Relaxed structures: LaIrAl6

In LaIrAl6, one La atom in 4 was replaced by Y, Zr or Ba. All runs used one cell of 32 atoms, in which the atoms and the lattice relaxed.

LaIrAl6 (P4/mmm), relaxed in PBEsol+SOC (our DFT code):
{"group": "P4/mmm", "cell": {"a": 4.268, "c": 8.396}, "sites": [["Al", "2h", 0.5, 0.5, 0.1477], ["Al", "4i", 0, 0.5, 0.338], ["Ir", "1b", 0, 0, 0.5], ["La", "1a", 0, 0, 0]]}

LaIrAl6 (P4/mmm), relaxed in HSE06 (our DFT code):
{"group": "P4/mmm", "cell": {"a": 4.288, "c": 8.409}, "sites": [["Al", "2h", 0.5, 0.5, 0.1482], ["Al", "4i", 0, 0.5, 0.3394], ["Ir", "1b", 0, 0, 0.5], ["La", "1a", 0, 0, 0]]}

LaIrAl6 (P4/mmm), relaxed in HISS (our DFT code):
{"group": "P4/mmm", "cell": {"a": 4.283, "c": 8.386}, "sites": [["Al", "2h", 0.5, 0.5, 0.1482], ["Al", "4i", 0, 0.5, 0.34], ["Ir", "1b", 0, 0, 0.5], ["La", "1a", 0, 0, 0]]}

Y substituting for La in LaIrAl6 (P4/mmm), 1 in 4, relaxed in r2SCAN (our DFT code):
{"group": "I4/mmm", "cell": {"a": 8.524, "c": 16.925}, "sites": [["Al", "16m", 0.2449, 0.2449, 0.0737], ["Al", "16n", 0, 0.2466, 0.1719], ["Al", "16n", 0, 0.2532, 0.3331], ["Ir", "4d", 0, 0.5, 0.25], ["Ir", "4e", 0, 0, 0.2559], ["La", "2b", 0, 0, 0.5], ["La", "4c", 0, 0.5, 0], ["Y", "2a", 0, 0, 0]]}

Y substituting for La in LaIrAl6 (P4/mmm), 1 in 4, relaxed in PBEsol (VASP):
{"group": "I4/mmm", "cell": {"a": 8.478, "c": 16.911}, "sites": [["Al", "16m", 0.2447, 0.2447, 0.0733], ["Al", "16n", 0, 0.2464, 0.1717], ["Al", "16n", 0, 0.2535, 0.334], ["Ir", "4d", 0, 0.5, 0.25], ["Ir", "4e", 0, 0, 0.2565], ["La", "2b", 0, 0, 0.5], ["La", "4c", 0, 0.5, 0], ["Y", "2a", 0, 0, 0]]}

Y substituting for La in LaIrAl6 (P4/mmm), 1 in 4, relaxed in PBEsol+SOC (our DFT code):
{"group": "I4/mmm", "cell": {"a": 8.479, "c": 16.889}, "sites": [["Al", "16m", 0.2447, 0.2447, 0.0733], ["Al", "16n", 0, 0.2464, 0.1718], ["Al", "16n", 0, 0.2534, 0.3339], ["Ir", "4d", 0, 0.5, 0.25], ["Ir", "4e", 0, 0, 0.2564], ["La", "2b", 0, 0, 0.5], ["La", "4c", 0, 0.5, 0], ["Y", "2a", 0, 0, 0]]}

Y substituting for La in LaIrAl6 (P4/mmm), 1 in 4, relaxed in r2SCAN+SOC (our DFT code):
{"group": "I4/mmm", "cell": {"a": 8.521, "c": 16.932}, "sites": [["Al", "16m", 0.2449, 0.2449, 0.0737], ["Al", "16n", 0, 0.2466, 0.172], ["Al", "16n", 0, 0.2532, 0.333], ["Ir", "4d", 0, 0.5, 0.25], ["Ir", "4e", 0, 0, 0.2559], ["La", "2b", 0, 0, 0.5], ["La", "4c", 0, 0.5, 0], ["Y", "2a", 0, 0, 0]]}

Y substituting for La in LaIrAl6 (P4/mmm), 1 in 4, relaxed in HSE06 (our DFT code):
{"group": "I4/mmm", "cell": {"a": 8.522, "c": 16.89}, "sites": [["Al", "16m", 0.2447, 0.2447, 0.0736], ["Al", "16n", 0, 0.2464, 0.1722], ["Al", "16n", 0, 0.2534, 0.3331], ["Ir", "4d", 0, 0.5, 0.25], ["Ir", "4e", 0, 0, 0.2563], ["La", "2b", 0, 0, 0.5], ["La", "4c", 0, 0.5, 0], ["Y", "2a", 0, 0, 0]]}

Y substituting for La in LaIrAl6 (P4/mmm), 1 in 4, relaxed in HISS (our DFT code):
{"group": "I4/mmm", "cell": {"a": 8.514, "c": 16.837}, "sites": [["Al", "16m", 0.2446, 0.2446, 0.0736], ["Al", "16n", 0, 0.2464, 0.1726], ["Al", "16n", 0, 0.2535, 0.3327], ["Ir", "4d", 0, 0.5, 0.25], ["Ir", "4e", 0, 0, 0.2564], ["La", "2b", 0, 0, 0.5], ["La", "4c", 0, 0.5, 0], ["Y", "2a", 0, 0, 0]]}

Zr substituting for La in LaIrAl6 (P4/mmm), 1 in 4, relaxed in r2SCAN (our DFT code):
{"group": "I4/mmm", "cell": {"a": 8.442, "c": 17.057}, "sites": [["Al", "16m", 0.2368, 0.2368, 0.073], ["Al", "16n", 0, 0.2425, 0.1755], ["Al", "16n", 0, 0.2573, 0.3368], ["Ir", "4d", 0, 0.5, 0.25], ["Ir", "4e", 0, 0, 0.2635], ["La", "2b", 0, 0, 0.5], ["La", "4c", 0, 0.5, 0], ["Zr", "2a", 0, 0, 0]]}

Zr substituting for La in LaIrAl6 (P4/mmm), 1 in 4, relaxed in PBEsol (VASP):
{"group": "I4/mmm", "cell": {"a": 8.397, "c": 17.044}, "sites": [["Al", "16m", 0.2357, 0.2357, 0.0726], ["Al", "16n", 0, 0.2415, 0.176], ["Al", "16n", 0, 0.258, 0.3383], ["Ir", "4d", 0, 0.5, 0.25], ["Ir", "4e", 0, 0, 0.2652], ["La", "2b", 0, 0, 0.5], ["La", "4c", 0, 0.5, 0], ["Zr", "2a", 0, 0, 0]]}

Zr substituting for La in LaIrAl6 (P4/mmm), 1 in 4, relaxed in PBEsol+SOC (our DFT code):
{"group": "I4/mmm", "cell": {"a": 8.395, "c": 17.033}, "sites": [["Al", "16m", 0.2356, 0.2356, 0.0726], ["Al", "16n", 0, 0.2416, 0.1762], ["Al", "16n", 0, 0.2581, 0.3382], ["Ir", "4d", 0, 0.5, 0.25], ["Ir", "4e", 0, 0, 0.2652], ["La", "2b", 0, 0, 0.5], ["La", "4c", 0, 0.5, 0], ["Zr", "2a", 0, 0, 0]]}

Zr substituting for La in LaIrAl6 (P4/mmm), 1 in 4, relaxed in r2SCAN+SOC (our DFT code):
{"group": "I4/mmm", "cell": {"a": 8.441, "c": 17.055}, "sites": [["Al", "16m", 0.2368, 0.2368, 0.0729], ["Al", "16n", 0, 0.2426, 0.1756], ["Al", "16n", 0, 0.2572, 0.3366], ["Ir", "4d", 0, 0.5, 0.25], ["Ir", "4e", 0, 0, 0.2634], ["La", "2b", 0, 0, 0.5], ["La", "4c", 0, 0.5, 0], ["Zr", "2a", 0, 0, 0]]}

Zr substituting for La in LaIrAl6 (P4/mmm), 1 in 4, relaxed in HSE06 (our DFT code):
{"group": "I4/mmm", "cell": {"a": 8.436, "c": 17.03}, "sites": [["Al", "16m", 0.2361, 0.2361, 0.0728], ["Al", "16n", 0, 0.242, 0.1761], ["Al", "16n", 0, 0.2578, 0.3371], ["Ir", "4d", 0, 0.5, 0.25], ["Ir", "4e", 0, 0, 0.2646], ["La", "2b", 0, 0, 0.5], ["La", "4c", 0, 0.5, 0], ["Zr", "2a", 0, 0, 0]]}

Zr substituting for La in LaIrAl6 (P4/mmm), 1 in 4, relaxed in HISS (our DFT code):
{"group": "I4/mmm", "cell": {"a": 8.427, "c": 16.971}, "sites": [["Al", "16m", 0.2363, 0.2363, 0.0728], ["Al", "16n", 0, 0.2422, 0.1761], ["Al", "16n", 0, 0.2577, 0.3364], ["Ir", "4d", 0, 0.5, 0.25], ["Ir", "4e", 0, 0, 0.2643], ["La", "2b", 0, 0, 0.5], ["La", "4c", 0, 0.5, 0], ["Zr", "2a", 0, 0, 0]]}

Ba substituting for La in LaIrAl6 (P4/mmm), 1 in 4, relaxed in r2SCAN (our DFT code):
{"group": "I4/mmm", "cell": {"a": 8.62, "c": 16.93}, "sites": [["Al", "16m", 0.2464, 0.2464, 0.4252], ["Al", "16n", 0, 0.2482, 0.3291], ["Al", "16n", 0, 0.252, 0.1693], ["Ba", "2a", 0, 0, 0], ["Ir", "4d", 0, 0.5, 0.25], ["Ir", "4e", 0, 0, 0.2476], ["La", "2b", 0, 0, 0.5], ["La", "4c", 0, 0.5, 0]]}

Ba substituting for La in LaIrAl6 (P4/mmm), 1 in 4, relaxed in PBEsol (VASP):
{"group": "I4/mmm", "cell": {"a": 8.572, "c": 16.88}, "sites": [["Al", "16m", 0.2466, 0.2466, 0.4257], ["Al", "16n", 0, 0.2484, 0.3297], ["Al", "16n", 0, 0.2517, 0.1686], ["Ba", "2a", 0, 0, 0], ["Ir", "4d", 0, 0.5, 0.25], ["Ir", "4e", 0, 0, 0.2479], ["La", "2b", 0, 0, 0.5], ["La", "4c", 0, 0.5, 0]]}

Ba substituting for La in LaIrAl6 (P4/mmm), 1 in 4, relaxed in PBEsol+SOC (our DFT code):
{"group": "I4/mmm", "cell": {"a": 8.57, "c": 16.876}, "sites": [["Al", "16m", 0.2466, 0.2466, 0.4257], ["Al", "16n", 0, 0.2484, 0.3296], ["Al", "16n", 0, 0.2518, 0.1688], ["Ba", "2a", 0, 0, 0], ["Ir", "4d", 0, 0.5, 0.25], ["Ir", "4e", 0, 0, 0.2479], ["La", "2b", 0, 0, 0.5], ["La", "4c", 0, 0.5, 0]]}

Ba substituting for La in LaIrAl6 (P4/mmm), 1 in 4, relaxed in r2SCAN+SOC (our DFT code):
{"group": "I4/mmm", "cell": {"a": 8.617, "c": 16.936}, "sites": [["Al", "16m", 0.2463, 0.2463, 0.4252], ["Al", "16n", 0, 0.2482, 0.329], ["Al", "16n", 0, 0.252, 0.1694], ["Ba", "2a", 0, 0, 0], ["Ir", "4d", 0, 0.5, 0.25], ["Ir", "4e", 0, 0, 0.2476], ["La", "2b", 0, 0, 0.5], ["La", "4c", 0, 0.5, 0]]}

Ba substituting for La in LaIrAl6 (P4/mmm), 1 in 4, relaxed in HSE06 (our DFT code):
{"group": "I4/mmm", "cell": {"a": 8.609, "c": 16.91}, "sites": [["Al", "16m", 0.2467, 0.2467, 0.4255], ["Al", "16n", 0, 0.2482, 0.3291], ["Al", "16n", 0, 0.2518, 0.1694], ["Ba", "2a", 0, 0, 0], ["Ir", "4d", 0, 0.5, 0.25], ["Ir", "4e", 0, 0, 0.2477], ["La", "2b", 0, 0, 0.5], ["La", "4c", 0, 0.5, 0]]}

Ba substituting for La in LaIrAl6 (P4/mmm), 1 in 4, relaxed in HISS (our DFT code):
{"group": "I4/mmm", "cell": {"a": 8.598, "c": 16.87}, "sites": [["Al", "16m", 0.2468, 0.2468, 0.4255], ["Al", "16n", 0, 0.2482, 0.3289], ["Al", "16n", 0, 0.2518, 0.1699], ["Ba", "2a", 0, 0, 0], ["Ir", "4d", 0, 0.5, 0.25], ["Ir", "4e", 0, 0, 0.2478], ["La", "2b", 0, 0, 0.5], ["La", "4c", 0, 0.5, 0]]}
